Relaxed structures: Ge3N4

In Ge3N4, one Ge atom in 12 was replaced by Al or Sn. All runs used one cell of 28 atoms, in which the atoms and the lattice relaxed.

Al substituting for Ge in Ge3N4 (I-43d), 1 in 12, spin-polarized, relaxed in PBE (GPAW):
{"group": "P-4", "cell": {"a": 6.895, "c": 6.92}, "sites": [["Al", "1b", 0, 0, 0.5], ["Ge", "1c", 0.5, 0.5, 0], ["Ge", "2g", 0, 0.5, 0.7488], ["Ge", "4h", 0.122, 0.7494, 0.127], ["Ge", "4h", 0.247, 0.3751, 0.3737], ["N", "4h", 0.0263, 0.2245, 0.3483], ["N", "4h", 0.0273, 0.2766, 0.9012], ["N", "4h", 0.2244, 0.5271, 0.5982], ["N", "4h", 0.2778, 0.5279, 0.1514]]}

Sn substituting for Ge in Ge3N4 (I-43d), 1 in 12, relaxed in PBE (GPAW):
{"group": "P-4", "cell": {"a": 6.935, "c": 6.984}, "sites": [["Ge", "1c", 0.5, 0.5, 0], ["Ge", "2g", 0, 0.5, 0.7449], ["Ge", "4h", 0.1246, 0.7467, 0.1179], ["Ge", "4h", 0.2511, 0.3845, 0.3711], ["N", "4h", 0.0257, 0.2431, 0.3386], ["N", "4h", 0.0264, 0.2746, 0.8948], ["N", "4h", 0.2265, 0.5294, 0.5981], ["N", "4h", 0.2789, 0.5286, 0.1473], ["Sn", "1b", 0, 0, 0.5]]}
